Relaxed structures: Sn3Te4

In Sn3Te4, one Sn atom in 12 (site 2 of 2) was replaced by As or Bi. All runs used one cell of 28 atoms, in which the atoms and the lattice relaxed.

Sn3Te4 (R-3m), relaxed in r2SCAN+rVV10:
{"group": "R-3m", "cell": {"a": 4.34, "c": 40.98}, "sites": [["Sn", "3a", 0, 0, 0], ["Sn", "6c", 0, 0, 0.2415], ["Te", "6c", 0, 0, 0.1308], ["Te", "6c", 0, 0, 0.3764]]}

Sn3Te4 (R-3m), relaxed in rVV10:
{"group": "R-3m", "cell": {"a": 4.434, "c": 41.523}, "sites": [["Sn", "3a", 0, 0, 0], ["Sn", "6c", 0, 0, 0.2396], ["Te", "6c", 0, 0, 0.1336], ["Te", "6c", 0, 0, 0.3776]]}

As substituting for Sn (site 2 of 2) in Sn3Te4 (R-3m), 1 in 12, relaxed in r2SCAN+rVV10:
{"group": "R3m", "cell": {"a": 8.614, "c": 41.279}, "sites": [["As", "3a", 0, 0, 0.7615], ["Sn", "3a", 0, 0, 0.002], ["Sn", "3a", 0, 0, 0.2412], ["Sn", "9b", 0.0004, 0.5002, 0.2413], ["Sn", "9b", 0.0007, 0.5004, 0.9998], ["Sn", "9b", 0.0039, 0.502, 0.7575], ["Te", "3a", 0, 0, 0.1308], ["Te", "3a", 0, 0, 0.3769], ["Te", "3a", 0, 0, 0.6238], ["Te", "3a", 0, 0, 0.8694], ["Te", "9b", 0.0019, 0.501, 0.6236], ["Te", "9b", 0.0067, 0.5033, 0.3775], ["Te", "9b", 0.1675, 0.3351, 0.2021], ["Te", "9b", 0.1751, 0.3501, 0.463]]}

As substituting for Sn (site 2 of 2) in Sn3Te4 (R-3m), 1 in 12, relaxed in rVV10:
{"group": "R3m", "cell": {"a": 8.813, "c": 41.694}, "sites": [["As", "3a", 0, 0, 0.7627], ["Sn", "3a", 0, 0, 0.0023], ["Sn", "3a", 0, 0, 0.2396], ["Sn", "9b", 0.0008, 0.5004, 0.2394], ["Sn", "9b", 0.0008, 0.5004, 0.9998], ["Sn", "9b", 0.0038, 0.5019, 0.7595], ["Te", "3a", 0, 0, 0.134], ["Te", "3a", 0, 0, 0.3783], ["Te", "3a", 0, 0, 0.6229], ["Te", "3a", 0, 0, 0.867], ["Te", "9b", 0.0018, 0.5009, 0.6225], ["Te", "9b", 0.0053, 0.5027, 0.3785], ["Te", "9b", 0.1678, 0.3355, 0.1993], ["Te", "9b", 0.1768, 0.3535, 0.4654]]}

Bi substituting for Sn (site 2 of 2) in Sn3Te4 (R-3m), 1 in 12, relaxed in r2SCAN+rVV10:
{"group": "R3m", "cell": {"a": 8.679, "c": 41.42}, "sites": [["Bi", "3a", 0, 0, 0.7596], ["Sn", "3a", 0, 0, 0.2415], ["Sn", "3a", 0, 0, 0.9992], ["Sn", "9b", 0.0007, 0.5003, 0.758], ["Sn", "9b", 0.001, 0.5005, 0.9997], ["Sn", "9b", 0.1667, 0.3333, 0.575], ["Te", "3a", 0, 0, 0.1302], ["Te", "3a", 0, 0, 0.3762], ["Te", "3a", 0, 0, 0.6239], ["Te", "3a", 0, 0, 0.8701], ["Te", "9b", 0.0013, 0.5007, 0.376], ["Te", "9b", 0.0099, 0.5049, 0.1314], ["Te", "9b", 0.1667, 0.3334, 0.9566], ["Te", "9b", 0.167, 0.3339, 0.2031]]}

Bi substituting for Sn (site 2 of 2) in Sn3Te4 (R-3m), 1 in 12, relaxed in rVV10:
{"group": "R3m", "cell": {"a": 8.877, "c": 41.83}, "sites": [["Bi", "3a", 0, 0, 0.2399], ["Sn", "3a", 0, 0, 0.0011], ["Sn", "3a", 0, 0, 0.7604], ["Sn", "9b", 0.0002, 0.5001, 0.7603], ["Sn", "9b", 0.167, 0.3339, 0.3335], ["Sn", "9b", 0.1671, 0.3341, 0.5732], ["Te", "3a", 0, 0, 0.1327], ["Te", "3a", 0, 0, 0.3769], ["Te", "3a", 0, 0, 0.6223], ["Te", "3a", 0, 0, 0.8666], ["Te", "9b", 0.0001, 0.5001, 0.3776], ["Te", "9b", 0.0006, 0.5003, 0.6228], ["Te", "9b", 0.001, 0.5005, 0.133], ["Te", "9b", 0.1692, 0.3383, 0.1996]]}
